Relaxed structures from a DFT study of interstitial P in Si (Fd-3m)

They can include metastable forms and reference structures, such as a clean host or a free molecule. Learned potentials proposed many of the starting structures, and made any amorphous part.

A periodic cell (PSi128, charge -1), relaxed in r2SCAN:
129
Lattice="10.8887 -10.8887 0 10.8887 0 10.8887 0 -10.8887 10.8887" pbc="T T T"
Si 10.206 -8.846 2.039
Si 7.487 -6.124 2.037
Si 4.78 -3.392 2.035
Si 2.044 -0.681 2.035
Si 11.566 -12.934 3.393
Si 8.846 -10.209 3.403
Si 6.129 -7.49 3.402
Si 3.413 -4.769 3.382
Si 2.041 -3.416 4.74
Si 4.774 -0.685 4.739
Si 10.21 -11.572 4.757
Si 12.925 -8.85 4.761
Si 7.489 -8.847 4.766
Si 4.766 -6.127 4.755
Si 10.201 -6.131 4.772
Si 7.486 -3.398 4.756
Si 11.562 -15.683 6.087
Si 8.837 -12.931 6.111
Si 14.303 -12.943 6.093
Si 6.125 -10.209 6.127
Si 11.568 -10.213 6.125
Si 3.405 -7.492 6.119
Si 8.848 -7.494 6.141
Si 6.134 -4.769 6.12
Si 10.198 -14.35 7.408
Si 7.504 -11.553 7.48
Si 12.945 -11.59 7.451
Si 10.206 -8.862 7.495
Si 4.764 -8.843 7.483
Si 15.656 -8.841 7.461
Si 2.036 -6.132 7.47
Si 7.481 -6.131 7.496
Si 12.9 -6.143 7.515
Si 4.766 -3.41 7.472
Si 10.199 -3.411 7.497
Si 7.478 -0.682 7.485
Si 11.582 -13.041 8.723
Si 11.568 -18.376 8.846
Si 14.288 -15.661 8.835
Si 8.847 -15.65 8.841
Si 6.14 -12.919 8.845
Si 17.013 -12.939 8.846
Si 14.346 -10.223 8.782
Si 3.411 -10.207 8.853
Si 8.876 -10.22 8.877
Si 6.117 -7.494 8.861
Si 11.554 -7.524 8.893
Si 8.847 -4.773 8.864
Si 10.268 -11.721 10.083
Si 13.049 -8.865 10.127
Si 10.207 -17.012 10.201
Si 7.504 -14.278 10.208
Si 12.926 -14.304 10.179
Si 4.783 -11.558 10.213
Si 15.653 -11.575 10.195
Si 2.042 -8.846 10.206
Si 7.512 -8.832 10.227
Si 18.372 -8.846 10.204
Si 4.753 -6.122 10.197
Si 10.198 -6.128 10.237
Si 15.659 -6.12 10.206
Si 7.477 -3.406 10.208
Si 12.935 -3.398 10.207
Si 10.204 -0.681 10.207
Si 11.91 -10.521 11.251
P 10.005 -9.503 11.409
Si 11.567 -21.097 11.569
Si 8.847 -18.374 11.566
Si 14.289 -18.371 11.57
Si 11.568 -15.652 11.563
Si 6.135 -15.645 11.562
Si 16.939 -15.592 11.567
Si 3.413 -12.925 11.565
Si 8.889 -12.926 11.56
Si 14.269 -12.925 11.554
Si 19.729 -12.932 11.568
Si 6.142 -10.187 11.57
Si 17.012 -10.214 11.562
Si 14.309 -7.495 11.565
Si 8.736 -7.346 11.613
Si 11.568 -4.756 11.564
Si 12.924 -17.012 12.926
Si 10.205 -14.301 12.929
Si 15.61 -14.258 12.92
Si 18.371 -11.568 12.927
Si 7.54 -11.528 12.913
Si 15.659 -8.853 12.928
Si 4.765 -8.842 12.927
Si 12.938 -6.125 12.9
Si 7.367 -6.025 12.935
Si 10.2 -3.405 12.925
Si 12.955 -11.616 12.97
Si 9.856 -8.514 13.318
Si 14.291 -21.093 14.286
Si 11.565 -18.373 14.294
Si 16.983 -18.357 14.307
Si 8.848 -15.657 14.297
Si 14.271 -15.639 14.293
Si 19.714 -15.648 14.286
Si 6.162 -12.909 14.264
Si 11.541 -12.934 14.307
Si 17 -12.926 14.286
Si 14.294 -10.207 14.293
Si 11.612 -7.44 14.328
Si 8.759 -10.202 14.435
Si 18.364 -14.286 15.645
Si 10.197 -6.127 15.639
Si 15.624 -17 15.661
Si 12.913 -14.288 15.664
Si 10.204 -11.567 15.681
Si 15.652 -11.566 15.655
Si 12.933 -8.855 15.652
Si 7.41 -8.834 15.717
Si 16.982 -21.102 17.032
Si 14.268 -18.367 17.022
Si 19.726 -18.372 17.018
Si 11.562 -15.661 17.029
Si 17.003 -15.645 17.017
Si 8.845 -12.939 17.025
Si 14.287 -12.927 17.019
Si 11.571 -10.205 17.025
Si 18.371 -17.007 18.374
Si 15.65 -14.283 18.385
Si 12.932 -11.565 18.382
Si 10.202 -8.844 18.375
Si 19.731 -21.099 19.736
Si 17.011 -18.376 19.73
Si 14.285 -15.658 19.736
Si 11.566 -12.931 19.738

A periodic cell (PSi54, charge +1), relaxed in r2SCAN with forces of up to 0.26 eV/Å left:
55
Lattice="8.1665 -8.1665 0 8.1665 0 8.1665 0 -8.1665 8.1665" pbc="T T T"
Si 7.477 -6.141 2.047
Si 4.793 -3.4 2.021
Si 2.103 -0.676 2.023
Si 5.848 -7.324 3.301
Si 9.097 -10.36 3.379
Si 3.451 -4.799 3.362
P 6.11 -9.417 3.999
Si 10.214 -6.123 4.733
Si 4.694 -6.079 4.827
Si 2.185 -3.5 4.776
Si 7.476 -3.402 4.769
Si 4.784 -0.677 4.762
Si 8.026 -9.06 4.923
Si 8.89 -12.957 6.106
Si 11.603 -10.207 6.13
Si 3.365 -7.499 6.14
Si 6.115 -4.743 6.145
Si 6.033 -10.223 6.19
Si 8.895 -7.403 6.225
Si 7.551 -11.574 7.443
Si 10.215 -8.862 7.471
Si 4.749 -8.804 7.513
Si 2.027 -6.145 7.516
Si 7.446 -6.096 7.519
Si 12.931 -6.115 7.465
Si 4.772 -3.389 7.514
Si 10.182 -3.406 7.498
Si 7.475 -0.679 7.488
Si 6.135 -12.923 8.818
Si 3.42 -10.224 8.832
Si 8.838 -10.191 8.838
Si 11.499 -7.433 8.775
Si 8.836 -15.684 8.876
Si 11.559 -12.929 8.853
Si 14.285 -10.179 8.87
Si 6.114 -7.472 8.878
Si 8.809 -4.735 8.882
Si 12.79 -8.832 10.092
Si 10.163 -11.584 10.182
Si 7.484 -8.841 10.205
Si 4.765 -6.098 10.222
Si 10.181 -6.113 10.192
Si 7.475 -3.35 10.265
Si 11.499 -10.212 11.546
Si 11.594 -15.652 11.577
Si 8.822 -12.937 11.582
Si 14.291 -12.915 11.598
Si 6.132 -10.208 11.57
Si 8.843 -7.481 11.568
Si 12.847 -11.607 12.926
Si 10.179 -8.852 12.928
Si 7.489 -6.123 12.926
Si 14.299 -15.645 14.295
Si 11.532 -12.941 14.319
Si 8.832 -10.212 14.306

A periodic cell (PSi54, charge +1), relaxed in r2SCAN:
55
Lattice="8.1665 -8.1665 0 8.1665 0 8.1665 0 -8.1665 8.1665" pbc="T T T"
Si 7.462 -6.074 2.033
Si 4.766 -3.398 2.09
Si 1.979 -0.609 2.073
Si 8.856 -10.203 3.419
Si 6.13 -7.452 3.406
Si 3.41 -4.755 3.445
Si 7.522 -8.797 4.733
Si 10.165 -6.112 4.721
Si 4.772 -6.116 4.788
Si 2.044 -3.391 4.781
Si 7.454 -3.387 4.771
Si 4.747 -0.675 4.776
Si 8.849 -12.916 6.143
Si 11.562 -10.197 6.148
Si 6.201 -10.136 6.122
Si 3.412 -7.461 6.17
Si 8.857 -7.462 6.159
Si 6.12 -4.746 6.152
Si 7.494 -11.546 7.482
Si 4.824 -8.75 7.532
Si 10.209 -8.834 7.502
Si 12.988 -6.203 7.529
Si 2.039 -6.103 7.501
Si 7.494 -6.099 7.492
Si 4.756 -3.39 7.502
Si 7.442 -0.652 7.517
Si 9.966 -3.259 7.585
Si 6.099 -12.881 8.834
Si 8.813 -15.606 8.853
Si 11.561 -12.912 8.867
Si 8.836 -10.182 8.861
Si 14.279 -10.207 8.875
Si 11.57 -7.501 8.881
Si 6.161 -7.43 8.924
Si 8.846 -4.793 8.927
Si 3.451 -10.122 8.982
Si 10.199 -11.544 10.203
Si 7.504 -8.827 10.247
Si 12.937 -8.838 10.232
Si 4.753 -6.1 10.225
Si 7.48 -3.384 10.235
Si 10.241 -6.133 10.252
Si 11.573 -15.636 11.584
Si 14.339 -12.989 11.575
Si 8.824 -12.882 11.566
Si 6.117 -10.185 11.589
Si 11.556 -10.195 11.564
Si 8.886 -7.5 11.619
Si 12.996 -11.522 12.835
Si 10.244 -8.86 12.989
Si 7.517 -6.148 12.96
Si 11.713 -13.145 14.22
Si 14.296 -15.673 14.299
Si 8.744 -10.131 14.29
P 12.04 -11.074 15.001

A periodic cell (PSi128, net moment 1 μB), relaxed in r2SCAN:
129
Lattice="10.8887 -10.8887 0 10.8887 0 10.8887 0 -10.8887 10.8887" pbc="T T T"
Si 10.21 -8.857 2.049
Si 7.496 -6.133 2.045
Si 4.777 -3.407 2.042
Si 2.037 -0.684 2.057
Si 11.578 -12.943 3.403
Si 8.841 -10.219 3.402
Si 6.129 -7.485 3.396
Si 3.418 -4.769 3.393
Si 10.223 -11.566 4.744
Si 7.504 -8.828 4.747
Si 12.908 -8.857 4.784
Si 4.772 -6.127 4.761
Si 10.209 -6.119 4.764
Si 2.064 -3.416 4.753
Si 7.49 -3.401 4.764
Si 4.765 -0.685 4.769
Si 9.059 -13.26 5.847
Si 6.054 -10.136 6.045
Si 11.68 -15.765 6.089
Si 14.293 -12.936 6.128
Si 3.423 -7.502 6.125
Si 8.845 -7.471 6.129
Si 6.128 -4.763 6.126
Si 11.546 -10.221 6.155
Si 10.351 -14.439 7.441
Si 12.929 -11.579 7.487
Si 4.761 -8.83 7.493
Si 10.2 -8.821 7.493
Si 15.654 -8.849 7.491
Si 2.092 -6.181 7.492
Si 7.485 -6.115 7.492
Si 12.94 -6.117 7.491
Si 4.764 -3.407 7.485
Si 10.214 -3.401 7.489
Si 7.488 -0.685 7.487
P 8.284 -12.896 7.835
Si 7.14 -11.049 7.831
Si 8.871 -15.668 8.838
Si 14.285 -15.648 8.85
Si 11.556 -12.946 8.819
Si 17.012 -12.933 8.849
Si 14.288 -10.213 8.848
Si 11.576 -18.393 8.852
Si 6.052 -12.943 8.901
Si 3.405 -10.206 8.851
Si 6.123 -7.465 8.864
Si 11.578 -7.478 8.856
Si 8.853 -4.761 8.853
Si 8.837 -10.012 8.997
Si 10.213 -17.038 10.206
Si 7.487 -14.31 10.208
Si 12.916 -14.287 10.2
Si 10.167 -11.577 10.167
Si 15.648 -11.574 10.206
Si 2.046 -8.854 10.213
Si 12.924 -8.859 10.208
Si 18.379 -8.852 10.207
Si 4.752 -6.114 10.211
Si 10.216 -6.116 10.216
Si 15.665 -6.125 10.211
Si 7.486 -3.404 10.207
Si 12.947 -3.396 10.21
Si 10.214 -0.684 10.207
Si 4.732 -11.541 10.259
Si 7.474 -8.725 10.324
Si 11.55 -10.235 11.548
Si 11.572 -21.104 11.577
Si 8.852 -18.389 11.576
Si 14.288 -18.374 11.578
Si 6.138 -15.664 11.585
Si 11.563 -15.659 11.565
Si 17.012 -15.652 11.572
Si 3.396 -12.93 11.601
Si 8.835 -12.932 11.563
Si 14.283 -12.936 11.565
Si 19.741 -12.936 11.567
Si 6.125 -10.186 11.601
Si 17.015 -10.215 11.564
Si 14.296 -7.495 11.559
Si 8.866 -7.432 11.636
Si 11.587 -4.76 11.568
Si 12.924 -17.015 12.933
Si 10.203 -14.29 12.918
Si 15.641 -14.296 12.924
Si 7.488 -11.568 12.933
Si 12.92 -11.574 12.919
Si 18.377 -11.575 12.921
Si 10.218 -8.863 12.927
Si 15.658 -8.853 12.923
Si 7.477 -6.12 12.944
Si 12.941 -6.133 12.923
Si 10.215 -3.408 12.922
Si 4.749 -8.844 12.953
Si 14.28 -21.1 14.314
Si 11.565 -18.379 14.301
Si 17.011 -18.377 14.308
Si 14.291 -15.66 14.297
Si 19.756 -15.698 14.256
Si 8.85 -15.649 14.291
Si 6.128 -12.929 14.295
Si 11.565 -12.936 14.287
Si 17.015 -12.939 14.271
Si 8.85 -10.211 14.295
Si 14.293 -10.221 14.278
Si 11.588 -7.512 14.281
Si 18.341 -14.395 15.549
Si 12.926 -14.295 15.646
Si 15.644 -11.596 15.632
Si 10.228 -6.159 15.636
Si 15.648 -17.018 15.665
Si 10.212 -11.573 15.651
Si 7.489 -8.853 15.657
Si 12.946 -8.862 15.652
Si 17.013 -21.1 17.02
Si 14.284 -18.383 17.023
Si 19.744 -18.382 17.013
Si 11.572 -15.652 17.019
Si 17.019 -15.662 17.021
Si 8.852 -12.932 17.017
Si 14.281 -12.931 17.008
Si 11.575 -10.215 17.013
Si 18.389 -17.019 18.373
Si 15.648 -14.28 18.353
Si 12.934 -11.568 18.376
Si 10.213 -8.856 18.372
Si 19.739 -21.102 19.737
Si 17.021 -18.375 19.737
Si 14.309 -15.645 19.741
Si 11.578 -12.931 19.74

A periodic cell (PSi128, net moment 1 μB), relaxed in r2SCAN with forces of up to 0.15 eV/Å left:
129
Lattice="10.8887 -10.8887 0 10.8887 0 10.8887 0 -10.8887 10.8887" pbc="T T T"
Si 10.23 -8.844 2.006
Si 7.483 -6.116 2.015
Si 4.764 -3.39 2.031
Si 2.046 -0.678 2.034
Si 8.908 -10.245 3.341
Si 11.575 -12.931 3.397
Si 6.138 -7.474 3.391
Si 3.402 -4.737 3.4
Si 7.595 -8.845 4.688
Si 10.222 -11.577 4.756
Si 12.928 -8.848 4.76
Si 4.751 -6.112 4.758
Si 10.197 -6.13 4.76
Si 2.042 -3.39 4.759
Si 7.48 -3.41 4.763
Si 4.765 -0.68 4.762
Si 6.373 -10.61 5.809
P 5.412 -8.65 5.833
Si 11.538 -15.611 6.125
Si 8.852 -12.938 6.115
Si 14.291 -12.926 6.129
Si 11.572 -10.21 6.124
Si 8.861 -7.499 6.138
Si 3.282 -7.386 6.134
Si 6.112 -4.767 6.125
Si 10.194 -14.276 7.481
Si 7.535 -11.611 7.528
Si 12.931 -11.565 7.486
Si 10.224 -8.845 7.489
Si 15.652 -8.847 7.482
Si 7.474 -6.133 7.478
Si 12.93 -6.125 7.481
Si 1.966 -6.042 7.518
Si 4.762 -3.4 7.485
Si 10.211 -3.401 7.479
Si 7.488 -0.682 7.479
Si 4.555 -8.526 7.825
Si 8.844 -15.65 8.845
Si 6.115 -12.939 8.848
Si 11.556 -12.915 8.847
Si 17.014 -12.928 8.844
Si 14.292 -10.204 8.85
Si 8.847 -4.771 8.832
Si 11.558 -18.369 8.854
Si 14.281 -15.622 8.866
Si 3.381 -10.233 8.872
Si 8.847 -10.178 8.855
Si 11.577 -7.483 8.854
Si 6.157 -7.367 8.991
Si 10.202 -17.01 10.209
Si 7.485 -14.287 10.204
Si 12.915 -14.267 10.214
Si 4.777 -11.566 10.21
Si 10.2 -11.554 10.211
Si 15.655 -11.566 10.204
Si 18.376 -8.851 10.201
Si 2.041 -8.839 10.209
Si 7.49 -8.839 10.238
Si 12.937 -8.84 10.213
Si 10.209 -6.12 10.202
Si 15.653 -6.126 10.207
Si 7.493 -3.405 10.192
Si 12.937 -3.401 10.2
Si 10.223 -0.679 10.188
Si 4.747 -6.059 10.273
Si 19.752 -12.937 11.547
Si 11.582 -21.095 11.554
Si 8.845 -18.374 11.561
Si 14.288 -18.37 11.583
Si 6.122 -15.642 11.559
Si 11.563 -15.647 11.572
Si 17.025 -15.635 11.581
Si 3.407 -12.925 11.561
Si 8.844 -12.926 11.57
Si 14.286 -12.916 11.571
Si 6.125 -10.206 11.581
Si 11.574 -10.204 11.572
Si 17.017 -10.21 11.567
Si 8.863 -7.482 11.579
Si 14.301 -7.485 11.581
Si 11.577 -4.766 11.565
Si 12.918 -17.016 12.933
Si 10.205 -14.286 12.933
Si 15.642 -14.317 12.893
Si 7.487 -11.567 12.934
Si 18.384 -11.589 12.901
Si 12.942 -11.548 12.941
Si 4.763 -8.844 12.936
Si 10.219 -8.842 12.935
Si 15.668 -8.845 12.932
Si 7.492 -6.124 12.932
Si 12.939 -6.117 12.934
Si 10.215 -3.406 12.922
Si 17.032 -13.018 14.21
Si 14.291 -21.097 14.293
Si 11.561 -18.378 14.293
Si 17.018 -18.374 14.294
Si 8.838 -15.656 14.285
Si 14.29 -15.659 14.287
Si 19.752 -15.662 14.293
Si 6.126 -12.93 14.293
Si 11.574 -12.923 14.287
Si 8.853 -10.206 14.291
Si 14.32 -10.202 14.311
Si 11.583 -7.488 14.297
Si 15.641 -11.733 15.524
Si 15.651 -17.018 15.649
Si 12.92 -14.302 15.643
Si 18.383 -14.309 15.641
Si 10.209 -11.572 15.649
Si 7.491 -8.848 15.651
Si 12.927 -8.849 15.665
Si 10.22 -6.129 15.653
Si 17.015 -21.096 17.012
Si 14.289 -18.376 17.013
Si 19.739 -18.373 17.013
Si 11.562 -15.66 17.009
Si 17.018 -15.662 17.009
Si 14.293 -12.961 17.007
Si 8.846 -12.935 17.008
Si 11.564 -10.208 17.011
Si 12.944 -11.567 18.343
Si 18.377 -17.017 18.373
Si 15.657 -14.305 18.368
Si 10.209 -8.845 18.372
Si 19.738 -21.098 19.73
Si 17.014 -18.376 19.736
Si 14.294 -15.658 19.734
Si 11.587 -12.928 19.719

A periodic cell (PSi54, net moment 1 μB), relaxed in r2SCAN:
55
Lattice="8.1665 -8.1665 0 8.1665 0 8.1665 0 -8.1665 8.1665" pbc="T T T"
Si 7.509 -6.12 2.028
Si 4.77 -3.377 2.03
Si 2.023 -0.702 1.981
Si 8.849 -10.207 3.39
Si 6.141 -7.469 3.392
Si 3.42 -4.747 3.393
Si 7.494 -8.837 4.74
Si 4.775 -6.115 4.743
Si 10.116 -6.113 4.728
Si 2.05 -3.396 4.741
Si 4.775 -0.771 4.74
Si 7.494 -3.391 4.752
Si 8.865 -12.915 6.122
Si 6.142 -10.189 6.119
Si 11.577 -10.233 6.126
Si 3.416 -7.474 6.119
Si 8.826 -7.476 6.121
Si 6.132 -4.756 6.111
Si 10.249 -8.806 7.447
Si 7.51 -11.544 7.469
Si 4.771 -8.841 7.469
Si 2.05 -6.118 7.469
Si 7.482 -6.117 7.472
Si 4.772 -3.408 7.475
Si 10.168 -3.373 7.492
Si 7.525 -0.725 7.495
Si 12.961 -6.102 7.554
Si 8.847 -15.635 8.83
Si 11.572 -12.923 8.836
Si 3.418 -10.212 8.827
Si 8.888 -10.167 8.814
Si 6.132 -7.483 8.834
Si 8.837 -4.764 8.85
Si 6.169 -12.883 8.876
Si 14.294 -10.219 8.85
Si 11.584 -7.472 8.867
Si 10.229 -11.534 10.18
Si 7.52 -8.825 10.18
Si 12.95 -8.831 10.195
Si 4.769 -6.118 10.167
Si 10.224 -6.106 10.198
Si 7.472 -3.419 10.214
Si 11.561 -15.656 11.483
Si 8.83 -12.864 11.532
Si 6.188 -10.219 11.536
Si 14.277 -12.947 11.578
Si 11.585 -10.179 11.555
Si 8.873 -7.472 11.558
Si 12.951 -11.519 12.9
Si 10.223 -8.833 12.919
Si 7.532 -6.108 12.907
P 12.263 -14.956 13.612
Si 14.41 -15.641 14.296
Si 11.583 -12.811 14.282
Si 8.862 -10.199 14.278

A periodic cell (PSi54, charge +1), relaxed in HSE06:
55
Lattice="8.1665 -8.1665 0 8.1665 0 8.1665 0 -8.1665 8.1665" pbc="T T T"
Si 7.498 -6.121 2.032
Si 4.767 -3.392 2.033
Si 2.009 -0.717 1.999
Si 8.835 -10.221 3.4
Si 6.133 -7.471 3.395
Si 3.416 -4.756 3.396
Si 7.488 -8.839 4.738
Si 4.772 -6.116 4.746
Si 10.111 -6.101 4.745
Si 2.051 -3.398 4.739
Si 4.782 -0.778 4.744
Si 7.491 -3.395 4.757
Si 8.868 -12.914 6.119
Si 6.142 -10.188 6.12
Si 11.573 -10.235 6.128
Si 3.416 -7.469 6.12
Si 8.817 -7.481 6.124
Si 6.129 -4.76 6.109
Si 10.25 -8.801 7.439
Si 7.528 -11.528 7.458
Si 4.774 -8.833 7.465
Si 2.054 -6.112 7.468
Si 7.479 -6.111 7.468
Si 4.777 -3.409 7.467
Si 10.16 -3.371 7.518
Si 7.523 -0.734 7.519
Si 12.943 -6.112 7.589
Si 8.859 -15.632 8.83
Si 11.576 -12.919 8.829
Si 3.425 -10.198 8.827
Si 8.897 -10.158 8.812
Si 6.137 -7.481 8.828
Si 6.191 -12.863 8.862
Si 14.278 -10.224 8.855
Si 11.564 -7.492 8.886
Si 8.831 -4.776 8.856
Si 10.241 -11.528 10.168
Si 7.529 -8.814 10.169
Si 12.947 -8.839 10.206
Si 4.787 -6.102 10.158
Si 10.215 -6.109 10.207
Si 7.466 -3.42 10.207
Si 11.579 -15.644 11.463
Si 8.832 -12.849 11.509
Si 6.202 -10.223 11.507
Si 14.28 -12.944 11.579
Si 11.575 -10.181 11.561
Si 8.874 -7.481 11.565
Si 12.955 -11.52 12.894
Si 10.226 -8.83 12.925
Si 7.534 -6.104 12.899
P 12.26 -14.961 13.624
Si 14.411 -15.653 14.271
Si 11.581 -12.812 14.269
Si 8.864 -10.197 14.273

A periodic cell (PSi54, net moment 1 μB), relaxed in HSE06:
55
Lattice="8.1665 -8.1665 0 8.1665 0 8.1665 0 -8.1665 8.1665" pbc="T T T"
Si 4.738 -3.422 1.956
Si 7.479 -6.106 2.05
Si 2.074 -0.647 2.059
Si 8.841 -10.197 3.377
Si 6.117 -7.476 3.402
Si 3.391 -4.757 3.362
Si 4.793 -0.818 4.637
Si 7.487 -8.841 4.744
Si 4.745 -6.107 4.735
Si 2.035 -3.396 4.728
Si 7.454 -3.381 4.734
Si 10.212 -6.09 4.776
Si 8.854 -12.944 6.117
Si 6.103 -10.187 6.105
Si 11.585 -10.215 6.112
Si 3.393 -7.476 6.102
Si 8.832 -7.46 6.108
Si 6.113 -4.756 6.105
Si 7.483 -11.555 7.431
Si 10.208 -8.834 7.432
Si 4.748 -8.83 7.466
Si 2.053 -6.119 7.479
Si 7.469 -6.109 7.468
Si 4.754 -3.415 7.478
Si 10.074 -3.268 7.471
Si 7.517 -0.714 7.641
Si 12.668 -5.836 7.691
Si 6.164 -12.893 8.844
Si 3.374 -10.18 8.824
Si 8.854 -10.206 8.806
Si 6.116 -7.48 8.83
Si 11.54 -7.507 8.843
Si 8.816 -4.735 8.828
Si 8.878 -15.611 8.892
Si 11.562 -12.926 8.865
Si 14.246 -10.241 8.891
Si 10.21 -6.105 10.137
Si 10.193 -11.555 10.202
Si 7.485 -8.854 10.156
Si 12.913 -8.833 10.213
Si 4.764 -6.128 10.201
Si 7.454 -3.428 10.23
Si 6.113 -10.291 11.444
Si 8.901 -7.478 11.461
Si 11.6 -15.633 11.613
Si 14.265 -12.952 11.605
Si 8.837 -12.911 11.584
Si 11.546 -10.192 11.579
Si 7.596 -6.144 12.828
Si 12.895 -11.559 12.937
Si 10.179 -8.816 12.904
P 13.223 -14.632 13.874
Si 6.629 -8.013 13.921
Si 11.408 -12.761 14.329
Si 8.757 -10.125 14.264

A periodic cell (PSi54, charge -1), relaxed in HSE06:
55
Lattice="8.1665 -8.1665 0 8.1665 0 8.1665 0 -8.1665 8.1665" pbc="T T T"
Si 4.745 -3.434 1.944
Si 7.476 -6.1 2.044
Si 2.074 -0.647 2.049
Si 8.843 -10.202 3.37
Si 6.125 -7.476 3.405
Si 3.398 -4.753 3.365
Si 4.813 -0.798 4.644
Si 7.5 -8.839 4.748
Si 4.752 -6.106 4.74
Si 2.048 -3.386 4.735
Si 7.449 -3.379 4.72
Si 10.23 -6.085 4.776
Si 8.862 -12.944 6.107
Si 6.11 -10.191 6.105
Si 11.603 -10.201 6.106
Si 3.396 -7.479 6.106
Si 8.851 -7.455 6.11
Si 6.12 -4.752 6.109
Si 7.488 -11.563 7.43
Si 10.231 -8.824 7.437
Si 4.755 -8.833 7.47
Si 2.05 -6.119 7.482
Si 7.478 -6.111 7.471
Si 4.758 -3.407 7.481
Si 10.058 -3.261 7.461
Si 7.486 -0.696 7.615
Si 12.666 -5.862 7.665
Si 6.152 -12.909 8.826
Si 3.37 -10.19 8.819
Si 8.867 -10.204 8.799
Si 6.124 -7.482 8.838
Si 8.816 -4.728 8.837
Si 8.865 -15.621 8.885
Si 11.566 -12.925 8.865
Si 14.258 -10.239 8.899
Si 11.552 -7.494 8.858
Si 10.222 -6.1 10.137
Si 10.196 -11.554 10.206
Si 7.498 -8.859 10.162
Si 12.915 -8.832 10.218
Si 4.762 -6.131 10.203
Si 7.435 -3.448 10.251
Si 6.104 -10.295 11.436
Si 8.921 -7.47 11.452
Si 11.604 -15.641 11.619
Si 8.832 -12.914 11.583
Si 11.557 -10.192 11.581
Si 14.259 -12.995 11.653
Si 7.617 -6.172 12.834
Si 12.895 -11.57 12.948
Si 10.186 -8.815 12.894
P 13.064 -14.662 13.853
Si 6.587 -7.939 13.932
Si 11.408 -12.754 14.334
Si 8.739 -10.107 14.253

A periodic cell (PSi54, charge -3), relaxed in HSE06:
55
Lattice="8.1665 -8.1665 0 8.1665 0 8.1665 0 -8.1665 8.1665" pbc="T T T"
Si 7.487 -6.119 2.024
Si 4.763 -3.402 2.038
Si 2.041 -0.682 2.032
Si 8.848 -10.212 3.418
Si 6.129 -7.482 3.412
Si 3.402 -4.769 3.407
Si 10.23 -6.1 4.743
Si 7.487 -8.846 4.769
Si 4.755 -6.135 4.759
Si 2.036 -3.418 4.76
Si 7.483 -3.403 4.758
Si 4.76 -0.686 4.761
Si 6.12 -10.203 6.132
Si 11.56 -10.215 6.128
Si 8.865 -7.466 6.107
Si 6.122 -4.772 6.126
Si 8.846 -12.933 6.155
Si 3.406 -7.485 6.158
Si 7.483 -11.573 7.444
Si 4.758 -8.851 7.455
Si 10.196 -8.848 7.481
Si 2.042 -6.132 7.471
Si 7.487 -6.142 7.48
Si 12.938 -6.124 7.482
Si 4.758 -3.406 7.465
Si 10.207 -3.398 7.491
Si 7.463 -0.706 7.509
Si 8.844 -15.654 8.84
Si 6.13 -12.918 8.847
Si 11.561 -12.937 8.771
Si 8.785 -10.193 8.841
Si 6.141 -7.548 8.844
Si 11.574 -7.483 8.85
Si 3.411 -10.202 8.853
Si 14.266 -10.236 8.877
Si 8.847 -4.768 8.858
Si 10.127 -11.546 10.178
Si 7.49 -8.85 10.222
Si 12.922 -8.823 10.208
Si 4.778 -6.21 10.176
Si 10.212 -6.127 10.212
Si 7.506 -3.421 10.216
P 12.254 -12.23 10.901
Si 11.577 -15.671 11.573
Si 14.385 -12.957 11.617
Si 8.827 -12.915 11.567
Si 6.119 -10.213 11.568
Si 11.548 -10.098 11.609
Si 8.847 -7.499 11.554
Si 10.186 -8.788 12.945
Si 7.552 -6.157 12.933
Si 12.936 -11.578 13.01
Si 14.304 -15.658 14.299
Si 11.571 -12.931 14.321
Si 8.842 -10.196 14.306

A periodic cell (PSi54, charge -2, net moment 1 μB), relaxed in HSE06:
55
Lattice="8.1665 -8.1665 0 8.1665 0 8.1665 0 -8.1665 8.1665" pbc="T T T"
Si 7.486 -6.122 2.027
Si 4.763 -3.405 2.034
Si 2.041 -0.684 2.032
Si 8.85 -10.209 3.417
Si 6.129 -7.48 3.412
Si 3.401 -4.767 3.41
Si 10.234 -6.097 4.743
Si 7.488 -8.843 4.766
Si 4.754 -6.136 4.76
Si 2.033 -3.416 4.76
Si 7.476 -3.408 4.764
Si 4.757 -0.692 4.766
Si 8.838 -12.931 6.142
Si 11.558 -10.217 6.13
Si 3.404 -7.499 6.14
Si 8.869 -7.464 6.107
Si 6.116 -4.775 6.129
Si 6.132 -10.194 6.152
Si 7.492 -11.576 7.459
Si 4.757 -8.839 7.467
Si 10.201 -8.84 7.479
Si 2.032 -6.141 7.451
Si 7.494 -6.133 7.479
Si 12.941 -6.121 7.481
Si 4.749 -3.415 7.468
Si 10.212 -3.395 7.487
Si 7.46 -0.709 7.511
Si 8.845 -15.657 8.842
Si 6.132 -12.92 8.848
Si 11.546 -12.947 8.785
Si 8.796 -10.18 8.838
Si 6.151 -7.529 8.843
Si 11.576 -7.477 8.844
Si 3.411 -10.2 8.851
Si 14.262 -10.24 8.878
Si 8.853 -4.762 8.852
Si 10.119 -11.558 10.177
Si 7.484 -8.848 10.214
Si 12.927 -8.816 10.202
Si 4.771 -6.215 10.189
Si 10.211 -6.126 10.208
Si 7.511 -3.414 10.213
P 12.259 -12.229 10.9
Si 11.572 -15.678 11.579
Si 8.823 -12.921 11.571
Si 14.397 -12.948 11.618
Si 6.12 -10.213 11.57
Si 11.558 -10.093 11.6
Si 8.849 -7.497 11.561
Si 10.171 -8.807 12.942
Si 7.54 -6.17 12.938
Si 12.95 -11.566 12.999
Si 14.299 -15.666 14.302
Si 11.58 -12.923 14.318
Si 8.834 -10.205 14.306
